Relaxed structures: Ca3YPt4

A uniaxial stress strained Ca3YPt4 along [001]. Positive strain is tensile. The atoms and the rest of the lattice relaxed, so that the only stress is the imposed one.

Ca3YPt4 (I4/mmm), relaxed in PBEsol:
{"group": "I4/mmm", "cell": {"a": 4.861, "c": 13.75}, "sites": [["Ca", "2a", 0, 0, 0], ["Ca", "4e", 0, 0, 0.2474], ["Pt", "8g", 0, 0.5, 0.1201], ["Y", "2b", 0, 0, 0.5]]}

Ca3YPt4 (I4/mmm), relaxed in r2SCAN+D3(BJ):
{"group": "I4/mmm", "cell": {"a": 4.872, "c": 13.778}, "sites": [["Ca", "2a", 0, 0, 0], ["Ca", "4e", 0, 0, 0.2473], ["Pt", "8g", 0, 0.5, 0.1209], ["Y", "2b", 0, 0, 0.5]]}

Ca3YPt4 (I4/mmm), relaxed in HSE06:
{"group": "I4/mmm", "cell": {"a": 4.923, "c": 14.011}, "sites": [["Ca", "2a", 0, 0, 0], ["Ca", "4e", 0, 0, 0.247], ["Pt", "8g", 0, 0.5, 0.119], ["Y", "2b", 0, 0, 0.5]]}

Ca3YPt4 (I4/mmm), -1.5% uniaxial strain along [001], relaxed in r2SCAN:
{"group": "I4/mmm", "cell": {"a": 4.933, "c": 13.671}, "sites": [["Ca", "2a", 0, 0, 0], ["Ca", "4e", 0, 0, 0.247], ["Pt", "8g", 0, 0.5, 0.1204], ["Y", "2b", 0, 0, 0.5]]}

Ca3YPt4 (I4/mmm), -1.5% uniaxial strain along [001], relaxed in PBEsol:
{"group": "I4/mmm", "cell": {"a": 4.887, "c": 13.544}, "sites": [["Ca", "2a", 0, 0, 0], ["Ca", "4e", 0, 0, 0.2473], ["Pt", "8g", 0, 0.5, 0.1204], ["Y", "2b", 0, 0, 0.5]]}

Ca3YPt4 (I4/mmm), -1.5% uniaxial strain along [001], relaxed in r2SCAN+D3(BJ):
{"group": "I4/mmm", "cell": {"a": 4.897, "c": 13.57}, "sites": [["Ca", "2a", 0, 0, 0], ["Ca", "4e", 0, 0, 0.2472], ["Pt", "8g", 0, 0.5, 0.1212], ["Y", "2b", 0, 0, 0.5]]}

Ca3YPt4 (I4/mmm), -1.5% uniaxial strain along [001], relaxed in HSE06:
{"group": "I4/mmm", "cell": {"a": 4.947, "c": 13.802}, "sites": [["Ca", "2a", 0, 0, 0], ["Ca", "4e", 0, 0, 0.247], ["Pt", "8g", 0, 0.5, 0.1193], ["Y", "2b", 0, 0, 0.5]]}

Ca3YPt4 (I4/mmm), -0.75% uniaxial strain along [001], relaxed in r2SCAN:
{"group": "I4/mmm", "cell": {"a": 4.921, "c": 13.775}, "sites": [["Ca", "2a", 0, 0, 0], ["Ca", "4e", 0, 0, 0.2471], ["Pt", "8g", 0, 0.5, 0.1203], ["Y", "2b", 0, 0, 0.5]]}

Ca3YPt4 (I4/mmm), -0.75% uniaxial strain along [001], relaxed in PBEsol:
{"group": "I4/mmm", "cell": {"a": 4.874, "c": 13.647}, "sites": [["Ca", "2a", 0, 0, 0], ["Ca", "4e", 0, 0, 0.2473], ["Pt", "8g", 0, 0.5, 0.1203], ["Y", "2b", 0, 0, 0.5]]}

Ca3YPt4 (I4/mmm), -0.75% uniaxial strain along [001], relaxed in r2SCAN+D3(BJ):
{"group": "I4/mmm", "cell": {"a": 4.885, "c": 13.673}, "sites": [["Ca", "2a", 0, 0, 0], ["Ca", "4e", 0, 0, 0.2472], ["Pt", "8g", 0, 0.5, 0.121], ["Y", "2b", 0, 0, 0.5]]}

Ca3YPt4 (I4/mmm), -0.75% uniaxial strain along [001], relaxed in HSE06:
{"group": "I4/mmm", "cell": {"a": 4.935, "c": 13.907}, "sites": [["Ca", "2a", 0, 0, 0], ["Ca", "4e", 0, 0, 0.247], ["Pt", "8g", 0, 0.5, 0.1192], ["Y", "2b", 0, 0, 0.5]]}

Ca3YPt4 (I4/mmm), +0.75% uniaxial strain along [001], relaxed in r2SCAN:
{"group": "I4/mmm", "cell": {"a": 4.898, "c": 13.983}, "sites": [["Ca", "2a", 0, 0, 0], ["Ca", "4e", 0, 0, 0.2472], ["Pt", "8g", 0, 0.5, 0.12], ["Y", "2b", 0, 0, 0.5]]}

Ca3YPt4 (I4/mmm), +0.75% uniaxial strain along [001], relaxed in PBEsol:
{"group": "I4/mmm", "cell": {"a": 4.849, "c": 13.853}, "sites": [["Ca", "2a", 0, 0, 0], ["Ca", "4e", 0, 0, 0.2475], ["Pt", "8g", 0, 0.5, 0.12], ["Y", "2b", 0, 0, 0.5]]}

Ca3YPt4 (I4/mmm), +0.75% uniaxial strain along [001], relaxed in r2SCAN+D3(BJ):
{"group": "I4/mmm", "cell": {"a": 4.86, "c": 13.88}, "sites": [["Ca", "2a", 0, 0, 0], ["Ca", "4e", 0, 0, 0.2473], ["Pt", "8g", 0, 0.5, 0.1207], ["Y", "2b", 0, 0, 0.5]]}

Ca3YPt4 (I4/mmm), +0.75% uniaxial strain along [001], relaxed in HSE06:
{"group": "I4/mmm", "cell": {"a": 4.911, "c": 14.117}, "sites": [["Ca", "2a", 0, 0, 0], ["Ca", "4e", 0, 0, 0.2471], ["Pt", "8g", 0, 0.5, 0.1189], ["Y", "2b", 0, 0, 0.5]]}

Ca3YPt4 (I4/mmm), +1.5% uniaxial strain along [001], relaxed in r2SCAN:
{"group": "I4/mmm", "cell": {"a": 4.886, "c": 14.087}, "sites": [["Ca", "2a", 0, 0, 0], ["Ca", "4e", 0, 0, 0.2472], ["Pt", "8g", 0, 0.5, 0.1199], ["Y", "2b", 0, 0, 0.5]]}

Ca3YPt4 (I4/mmm), +1.5% uniaxial strain along [001], relaxed in PBEsol:
{"group": "I4/mmm", "cell": {"a": 4.836, "c": 13.956}, "sites": [["Ca", "2a", 0, 0, 0], ["Ca", "4e", 0, 0, 0.2475], ["Pt", "8g", 0, 0.5, 0.1199], ["Y", "2b", 0, 0, 0.5]]}

Ca3YPt4 (I4/mmm), +1.5% uniaxial strain along [001], relaxed in r2SCAN+D3(BJ):
{"group": "I4/mmm", "cell": {"a": 4.848, "c": 13.983}, "sites": [["Ca", "2a", 0, 0, 0], ["Ca", "4e", 0, 0, 0.2474], ["Pt", "8g", 0, 0.5, 0.1206], ["Y", "2b", 0, 0, 0.5]]}

Ca3YPt4 (I4/mmm), +1.5% uniaxial strain along [001], relaxed in HSE06:
{"group": "I4/mmm", "cell": {"a": 4.899, "c": 14.222}, "sites": [["Ca", "2a", 0, 0, 0], ["Ca", "4e", 0, 0, 0.2471], ["Pt", "8g", 0, 0.5, 0.1188], ["Y", "2b", 0, 0, 0.5]]}

Ca3YPt4 (I4/mmm), +1.5% uniaxial strain along [001], other dimensions held, relaxed in r2SCAN:
{"group": "I4/mmm", "cell": {"a": 4.909, "c": 14.087}, "sites": [["Ca", "2a", 0, 0, 0], ["Ca", "4e", 0, 0, 0.2471], ["Pt", "8g", 0, 0.5, 0.1195], ["Y", "2b", 0, 0, 0.5]]}

Ca3YPt4 (I4/mmm), +1.5% uniaxial strain along [001], other dimensions held, relaxed in PBEsol:
{"group": "I4/mmm", "cell": {"a": 4.861, "c": 13.956}, "sites": [["Ca", "2a", 0, 0, 0], ["Ca", "4e", 0, 0, 0.2474], ["Pt", "8g", 0, 0.5, 0.1195], ["Y", "2b", 0, 0, 0.5]]}

Ca3YPt4 (I4/mmm), +1.5% uniaxial strain along [001], other dimensions held, relaxed in r2SCAN+D3(BJ):
{"group": "I4/mmm", "cell": {"a": 4.872, "c": 13.983}, "sites": [["Ca", "2a", 0, 0, 0], ["Ca", "4e", 0, 0, 0.2473], ["Pt", "8g", 0, 0.5, 0.1203], ["Y", "2b", 0, 0, 0.5]]}

Ca3YPt4 (I4/mmm), +1.5% uniaxial strain along [001], other dimensions held, relaxed in HSE06:
{"group": "I4/mmm", "cell": {"a": 4.923, "c": 14.222}, "sites": [["Ca", "2a", 0, 0, 0], ["Ca", "4e", 0, 0, 0.247], ["Pt", "8g", 0, 0.5, 0.1184], ["Y", "2b", 0, 0, 0.5]]}
